Relaxed structures: WMoS3Te

In WMoS3Te, every Mo atom was replaced by Sn or Re. Each began in the structure of WMoS3Te, and the atoms and the lattice relaxed within its symmetry.

WMoS3Te (P21/m), relaxed in rVV10 (our DFT code):
{"group": "P2_1/m", "cell": {"a": 5.693, "b": 3.304, "c": 13.246, "beta": 92.69}, "sites": [["Mo", "2e", 0.0616, 0.25, 0.2679], ["S", "2e", 0.0982, 0.25, 0.6178], ["S", "2e", 0.3789, 0.25, 0.1519], ["S", "2e", 0.4049, 0.25, 0.3875], ["Te", "2e", 0.1271, 0.25, 0.8809], ["W", "2e", 0.4478, 0.25, 0.731]]}

WMoS3Te (P21/m), relaxed in vdW-DF-C09 (SIESTA):
{"group": "P2_1/m", "cell": {"a": 5.581, "b": 3.247, "c": 12.917, "beta": 92.66}, "sites": [["Mo", "2e", 0.0622, 0.25, 0.2687], ["S", "2e", 0.0963, 0.25, 0.6139], ["S", "2e", 0.3797, 0.25, 0.1496], ["S", "2e", 0.4054, 0.25, 0.3911], ["Te", "2e", 0.1259, 0.25, 0.8845], ["W", "2e", 0.4467, 0.25, 0.7303]]}

WSnS3Te (P21/m), relaxed in rVV10 (our DFT code):
{"group": "P2_1/m", "cell": {"a": 6.887, "b": 3.357, "c": 12.619, "beta": 92.57}, "sites": [["S", "2e", 0.1501, 0.25, 0.614], ["S", "2e", 0.4302, 0.25, 0.1468], ["S", "2e", 0.4461, 0.25, 0.3885], ["Sn", "2e", 0.089, 0.25, 0.2806], ["Te", "2e", 0.1581, 0.25, 0.8958], ["W", "2e", 0.4282, 0.25, 0.7331]]}

WSnS3Te (P21/m), relaxed in vdW-DF-C09 (SIESTA):
{"group": "P2_1/m", "cell": {"a": 6.729, "b": 3.287, "c": 12.246, "beta": 91.89}, "sites": [["S", "2e", 0.1535, 0.25, 0.6107], ["S", "2e", 0.4261, 0.25, 0.1432], ["S", "2e", 0.4416, 0.25, 0.3928], ["Sn", "2e", 0.0923, 0.25, 0.2792], ["Te", "2e", 0.1564, 0.25, 0.899], ["W", "2e", 0.4315, 0.25, 0.7328]]}

WReS3Te (P21/m), relaxed in rVV10 (our DFT code):
{"group": "P2_1/m", "cell": {"a": 5.754, "b": 3.25, "c": 13.207, "beta": 91.73}, "sites": [["Re", "2e", 0.0862, 0.25, 0.2686], ["S", "2e", 0.1021, 0.25, 0.6247], ["S", "2e", 0.3824, 0.25, 0.1451], ["S", "2e", 0.4026, 0.25, 0.3917], ["Te", "2e", 0.1234, 0.25, 0.8789], ["W", "2e", 0.4669, 0.25, 0.732]]}

WReS3Te (P21/m), relaxed in vdW-DF-C09 (SIESTA):
{"group": "P2_1/m", "cell": {"a": 5.48, "b": 3.177, "c": 13.142, "beta": 95.6}, "sites": [["Re", "2e", 0.0317, 0.25, 0.272], ["S", "2e", 0.1085, 0.25, 0.6128], ["S", "2e", 0.3299, 0.25, 0.1516], ["S", "2e", 0.3884, 0.25, 0.393], ["Te", "2e", 0.1797, 0.25, 0.892], ["W", "2e", 0.4773, 0.25, 0.7284]]}
